Sn2GePb7 (Imm2)

Sn2GePb7 was modelled from Sn2GeSi7 (Imm2; itself made from Si by substitution) by replacing Si by Pb.

How was it computed?
r2SCAN: meta-GGA DFT (VASP), gave the structure
PBEsol: plane-wave DFT (VASP), relaxed for itself
PET-OMat-S: machine-learned potential, relaxed for itself

Computing times, on virtual CPUs of a shared Intel Xeon server
Method | k-points | One run
r2SCAN (VASP) | 6×6×6 | 2.9 min on 16 CPUs
PBEsol (VASP) | 6×6×6 | 2.9 min on 8 CPUs
TPSS (VASP) | 6×6×6 | 31 min on 8 CPUs
PET-OMat-S | n/a | under 1 s on 1 CPU
One run is the wall time to compute the 10-atom cell from scratch, at fixed geometry with those k-points, plus any analysis of its bands, orbitals and charges, which differs between methods.

A machine-learned potential finds that this structure, once disturbed, distorts and gains at least 101 meV per atom. The density of states is a broadened average over interpolated bands, and can be 20% or more from the value at the Fermi level itself.

What does the calculation predict?
Property | Method and value
Formation energy (eV/atom) | r2SCAN gives 0.170, PBEsol gives 0.264, PET-OMat-S gives 0.240
Volume per atom (Å³) | r2SCAN gives 38.55, PBEsol gives 37.90, PET-OMat-S gives 39.93
Density of states at E_F (states/eV per atom) | r2SCAN gives 0.21, PBEsol gives 0.23

It has no band gap in r2SCAN, and the states at the Fermi level are mainly Pb p. Local-orbital LDA in the program CP2K disagrees on the volume per atom, giving 34.75 Å³.

What is known of its stability?
At 0 K, PET-OMat-S finds a vibration that is very soft or unstable. In r2SCAN it is unstable against its elements.

Where are the atoms?
{"space_group": "Imm2 (No. 44)", "abc_angstrom": [4.732, 4.768, 34.165], "angles": [90, 90, 90], "sites": [["Pb", "2b", 0.5, 0, 0.1583], ["Pb", "2a", 0, 0, 0.1055], ["Pb", "2a", 0, 0, 0.2933], ["Pb", "2b", 0, 0.5, 0.4467], ["Pb", "2a", 0, 0, 0.8929], ["Pb", "2b", 0, 0.5, 0.0527], ["Pb", "2a", 0, 0, 0.4991], ["Ge", "2b", 0, 0.5, 0.2496], ["Sn", "2a", 0, 0, 0.7084], ["Sn", "2b", 0.5, 0, 0.3436]]}